Hexagonal Na6PSb from first principles

Na6PSb was derived from Na6PBi (P-6m2; itself made from Na3Bi by substitution) by replacing Bi by Sb.

VASP relaxed the cell in PBEsol, with PBE PAW potentials (Na_pv, P, Sb), a 450 eV cutoff, Gaussian smearing of 0.02 eV. That geometry also served for the hybrid r2SCANh+D4 (our DFT code). A copy was also relaxed with the machine-learned potential MACE-MPA-0 and r2SCAN (our DFT code).

Computing times, on virtual CPUs of a shared Intel Xeon (Granite Rapids) server
Method | k-points | One run
PBEsol (VASP) | 5×5×3 | not given
r2SCAN (our DFT code) | 5×5×3 | 16 s on 1 CPU
r2SCANh+D4 (our DFT code) | 3×3×2 | 3.5 min on 1 CPU
MACE-MPA-0 | n/a | under 1 s on 1 CPU
One run is the wall time to compute the 8-atom cell from scratch, at fixed geometry with those k-points, plus any analysis of its bands, orbitals and charges, which differs between methods.

The formation energy's elemental references include orthorhombic P.

Band gap (eV): PBEsol gives 0.24, r2SCANh+D4 gives 1.18, r2SCAN gives 0.79
Formation energy (eV/atom): PBEsol gives −0.359, MACE-MPA-0 gives −0.365, r2SCAN gives −0.500
Volume per atom (Å³): PBEsol gives 25.96, MACE-MPA-0 gives 26.34, r2SCAN gives 26.16
Bulk modulus (GPa): MACE-MPA-0 gives 27, r2SCAN gives 24
Harmonic-mean electron mass (m_e): r2SCAN gives 0.124
Harmonic-mean hole mass (m_e): r2SCAN gives 0.38
Shear modulus (GPa): MACE-MPA-0 gives 15, r2SCAN gives 14
Debye temperature from elasticity (K): MACE-MPA-0 gives 282, r2SCAN gives 273

The PBEsol gap is so narrow that the bands may be crossed or inverted.

At 0 K, PBEsol in our DFT code finds no imaginary vibration at the zone centre.

The crystal is hexagonal (P-6m2). Its primitive cell in fractional coordinates:
a, b, c = 5.132, 5.132, 9.105 Å; α, β, γ = 90°, 90°, 120°
Na 0.6667 0.3333 0.6607
Na 0.3333 0.6667 0.1798
Na 0 0 0
Na 0 0 0.5
Na 0.6667 0.3333 0.3393
Na 0.3333 0.6667 0.8202
P 0.3333 0.6667 0.5
Sb 0.6667 0.3333 0